Orthorhombic Zn5CdS3Se3 from first principles

Zn5CdS3Se3 was modelled from Pb5CdS3Se3 (Pmm2; itself made from PbS by substitution) by replacing Pb by Zn.

Method
The geometry is from PBEsol (our DFT code, 420 eV cutoff) under symmetry constraints. Single-point runs followed with TASK (VASP).

Computing times, on virtual CPUs of a shared AMD EPYC server
Method | k-points | One run
PBEsol (our DFT code) | 9×6×3 | 75 s on 1 CPU
TASK (VASP) | 9×6×3 | not given
One run is the wall time to compute the 12-atom cell from scratch, at fixed geometry with those k-points, plus any analysis of its bands, orbitals and charges, which differs between methods.

A machine-learned potential finds that this structure, once disturbed, distorts and gains at least 185 meV per atom. The formation energy's elemental references include the S8 molecule. TASK is a meta-GGA for band gaps, whose exchange depends strongly on the kinetic energy density, with LDA correlation. The density of states is a broadened average over interpolated bands, and can be 20% or more from the value at the Fermi level itself.

Properties
Property | Method and value
Formation energy (eV/atom) | PBEsol gives −0.465
Volume per atom (Å³) | PBEsol gives 17.80
Density of states within 0.4 eV of E_F (states/eV per atom) | PBEsol gives 0.24, TASK gives 0.08
Highest phonon at Γ (cm⁻¹) | PBEsol gives 262

It has no band gap in PBEsol, and the states at the Fermi level are mainly Se p and S p. With 11×8×4 k-points in place of 9×6×3, PBEsol gives a density of states within 0.4 eV of E_F of 0.26 states/eV per atom. r2SCAN in our DFT code has no result, as its relaxation didn't settle in 14 steps. The machine-learned potential PET-OMat-S has no result, as its cell changes shape by over a third as it relaxes.

Stability
At 0 K, PBEsol finds it unstable, with imaginary vibration at the zone centre (down to 91i cm⁻¹).

Structure
The crystal is orthorhombic (Pmm2). Its primitive cell in extended XYZ format, in Å:
12
Lattice="3.6484 0 0 0 5.2605 0 0 0 11.1276" pbc="T T T"
S 1.824 0 9.245
S 0 2.63 10.913
S 1.824 0 5.626
Se 0 2.63 3.844
Se 0 2.63 7.436
Se 1.824 0 1.813
Cd 1.824 2.63 1.737
Zn 0 0 10.961
Zn 0 0 3.93
Zn 1.824 2.63 5.621
Zn 0 0 7.444
Zn 1.824 2.63 9.323